Relaxed structures: NiO

In NiO, one O atom in 14 was replaced by N, F or P. All runs used one cell of 28 atoms, in which the atoms and the lattice relaxed.

P substituting for O in NiO (R-3m), 1 in 14, spin-polarized, relaxed in PBEsol (VASP):
{"group": "R3", "cell": {"a": 7.812, "c": 14.306}, "sites": [["Ni", "3a", 0, 0, 0.2827], ["Ni", "3a", 0, 0, 0.7887], ["Ni", "9b", 0.0444, 0.8097, 0.452], ["Ni", "9b", 0.0536, 0.805, 0.9525], ["Ni", "9b", 0.1383, 0.4182, 0.7856], ["Ni", "9b", 0.143, 0.4319, 0.2861], ["O", "3a", 0, 0, 0.5357], ["O", "9b", 0.0453, 0.8135, 0.7057], ["O", "9b", 0.0677, 0.8248, 0.199], ["O", "9b", 0.1468, 0.4349, 0.0324], ["O", "9b", 0.1581, 0.4237, 0.5391], ["P", "3a", 0, 0, 0.0356]]}
